Crystal record: Ca2Pd2TeSeO12 (C2)

Ca2Pd2TeSeO12 was built from CaPdSeO6 (P312) by replacing 50% of the Se by Te in an ordered pattern.

HSE06: hybrid DFT, gave the structure
r2SCAN: meta-GGA DFT, relaxed for itself
SevenNet-l3i5: machine-learned potential, relaxed for itself

Computing times, on virtual CPUs of a shared AMD EPYC server
Method | k-points | One run
HSE06 | 5×5×5 | 5.4 min on 6 CPUs
r2SCAN | 5×5×5 | 4.1 min on 1 CPU
r2SCAN+D3(BJ)-ATM | 5×5×5 | 2.2 min on 1 CPU
HISS | 3×3×3 | 2.2 min on 2 CPUs
SevenNet-l3i5 | n/a | 1.2 s on 1 CPU
One run is the wall time to compute the 18-atom cell from scratch, at fixed geometry with those k-points, plus any analysis of its bands, orbitals and charges, which differs between methods. Semilocal runs correct the energies, forces and stresses of HISS for a coarse k-mesh, and a single run's time leaves them out.

Spin-orbit coupling is left out of the properties listed below, though the crystal holds Te.

The crystal is monoclinic (C2). Its primitive cell in POSCAR format:
Ca2Pd2TeSeO12
1.0
5.0464 0 -0.0009
-2.5241 4.3792 5.0693
-2.5241 -4.3792 5.0693
O Ca Te Se Pd
12 2 1 1 2
Direct
0.7202 0.3565 0.3545
0.2206 0.867 0.8345
0.1695 0.5385 0.1725
0.644 0.0265 0.6751
0.6814 0.6734 0.0384
0.1845 0.1566 0.5433
0.8186 0.4616 0.8266
0.3155 0.9567 0.3434
0.7798 0.1455 0.1435
0.2794 0.6655 0.633
0.3305 0.3275 0.9615
0.856 0.8249 0.4735
0.9997 0.0001 0.9999
0.5003 0.5001 0.4999
0.75 0.4155 0.0845
0.25 0.9175 0.5825
0.25 0.5906 0.9094
0.75 0.0762 0.4238

Property | Method and value
Band gap (eV) | HSE06 gives 3.55, r2SCAN gives 2.11
Formation energy (eV/atom) | HSE06 gives −1.263, r2SCAN gives −1.409, SevenNet-l3i5 gives −1.226
Volume per atom (Å³) | HSE06 gives 12.45, r2SCAN gives 12.52, SevenNet-l3i5 gives 13.27
Bulk modulus (GPa) | SevenNet-l3i5 gives 92

In HSE06 the gap is indirect. The hybrid HISS in a DFT program disagrees on the band gap, giving 4.51 eV.

At 0 K, PBEsol in a DFT program finds no imaginary vibration at the zone centre.